Computed properties of ScNi6C2TeS (Pm)

ScNi6C2TeS was derived from ScRh6C2Te2 (Pm; itself made from ScRh6P4 by substitution) by replacing Rh by Ni, then replacing 50% of the Te by S in an ordered pattern.

How was it computed?
The DFT code relaxed the cell in PBEsol, with the DFT code's soft PAW datasets, plane waves to 420 eV, Gaussian smearing of 0.1 eV. A copy was also relaxed with the machine-learned potential PET-OMat-S.

Computing times, on virtual CPUs of a shared Intel Xeon (Granite Rapids) server
Method | k-points | One run
PBEsol | 6×9×5 | 2.6 min on 2 CPUs
r2SCAN | 6×9×5 | 5.4 min on 2 CPUs
PET-OMat-S | n/a | under 1 s on 1 CPU
One run is the wall time to compute the 11-atom cell from scratch, at fixed geometry with those k-points, plus any analysis of its bands, orbitals and charges, which differs between methods.

A machine-learned potential finds that this structure, once disturbed, distorts and gains at least 18 meV per atom. The density of states is a broadened average over interpolated bands, and can be 20% or more from the value at the Fermi level itself. The properties listed below are for a state with no moment on Ni. The formation energy's elemental references include diamond-cubic C and the S8 molecule. The k-mesh alone can make changes of about 3% in the density of states, so its trend here is hardly resolved.

Where are the atoms?
data_ScNi6C2TeS
_symmetry_space_group_name_H-M 'Pm'
_symmetry_Int_Tables_number 6
_cell_length_a 6.501
_cell_length_b 3.579
_cell_length_c 6.628
_cell_angle_alpha 90
_cell_angle_beta 109.5
_cell_angle_gamma 90
loop_
_atom_site_label
_atom_site_fract_x
_atom_site_fract_y
_atom_site_fract_z
C1 0.3562 0 0.5372
C2 0.736 0.5 0.7314
Sc1 0.9541 0 0.9915
Ni1 0.3113 0 0.803
Ni2 0.6679 0 0.6146
Ni3 0.0581 0 0.4317
Ni4 0.4166 0.5 0.592
Ni5 0.979 0.5 0.6542
Ni6 0.6386 0.5 0.9641
S1 0.8934 0.5 0.2676
Te1 0.3222 0.5 0.0795

What is known of its stability?
At 0 K, PET-OMat-S finds a vibration that is very soft or unstable.

What does the calculation predict?
Property | PBEsol | PET-OMat-S
Formation energy (eV/atom) | −0.157 | −0.104
Volume per atom (Å³) | 13.22 | 14.00
Bulk modulus (GPa) | n/a | 66
Density of states within 0.4 eV of E_F (states/eV per atom) | 0.54 | n/a

It has no band gap in PBEsol, and the states at the Fermi level are mainly Ni d.